Computed properties of Fe2CoB2 (P4/mbm)

The starting structure is a calculated one from the Alexandria database (agm002958661).

How was it computed?
We optimised the atoms and lattice with plane-wave PBEsol, keeping the symmetry. We then ran the hybrid HSE06 on the result. For comparison we relaxed it with the machine-learned potential PET-OMat-S and r2SCAN.

Computing times, on virtual CPUs of a shared AMD EPYC server
Method | k-points | One run
PBEsol | 6×6×11 | 42 s on 1 CPU
r2SCAN | 6×6×11 | 40 s on 1 CPU
HSE06 | 6×6×10 | 56 s on 8 CPUs
PET-OMat-S | n/a | under 1 s on 1 CPU
PBEsol+DMFT (w2dynamics) | 12×6×6 | not given
One run is the wall time to compute the 10-atom cell from scratch, at fixed geometry with those k-points, plus any analysis of its bands, orbitals and charges, which differs between methods. DMFT's k-points and times are for primitive cells, which can have fewer atoms, and one run covers its bands and all the iterations of its loop.

HSE06 tends to make a metal's bands too wide and its moments too large, so a GGA is often nearer to measurement. The density of states is a broadened average over interpolated bands, and can be 20% or more from the value at the Fermi level itself. Bulk Fe2CoB2 was computed with parallel spins. At its relaxed geometry under PBEsol, one antiparallel start ends about 30 meV per magnetic atom higher, and no other order was tried.

Where are the atoms?
The crystal is tetragonal (P4/mbm). Its primitive cell in extended XYZ format, in Å:
10
Lattice="5.3881 0 0 0 5.3881 0 0 0 2.8454" pbc="T T T"
B 2.043 4.737 1.423
B 3.345 0.651 1.423
B 0.651 2.043 1.423
B 4.737 3.345 1.423
Fe 0.91 3.604 0
Fe 4.478 1.784 0
Fe 1.784 0.91 0
Fe 3.604 4.478 0
Co 0 0 1.423
Co 2.694 2.694 1.423

What does the calculation predict?
Property | PBEsol | HSE06 | PET-OMat-S | r2SCAN
Formation energy (eV/atom) | −0.341 | n/a | −0.283 | n/a
Spin moment per atom (μB) | 0.85 | 1.33 | n/a | 1.25
Volume per atom (Å³) | 8.26 | n/a | 8.47 | n/a
Bulk modulus (GPa) | 270 | n/a | 234 | n/a
Density of states at E_F (states/eV per atom) | 0.92 | 0.19 | n/a | 0.48
Shear modulus (GPa) | 128 | n/a | 120 | n/a

It has no band gap in PBEsol, and the states at the Fermi level are mainly Fe d and Co d. It has none in HSE06 either. Dynamical mean-field theory (PBEsol+DMFT in w2dynamics; U = 7.3 eV and J = 0.88 eV on Co d; U = 6.6 eV and J = 0.82 eV on Fe d) describes the paramagnet at 600 K. Such results depend on U and J. The paramagnet is a metal whose quasiparticles are damped, so its mass enhancement is rough. It has a mass enhancement of 2.3 and unscreened d moments of up to 0.9 μB.

What is known of its stability?
At 0 K, PBEsol finds no imaginary vibration at the zone centre, though PET-OMat-S finds a vibration that is very soft or unstable.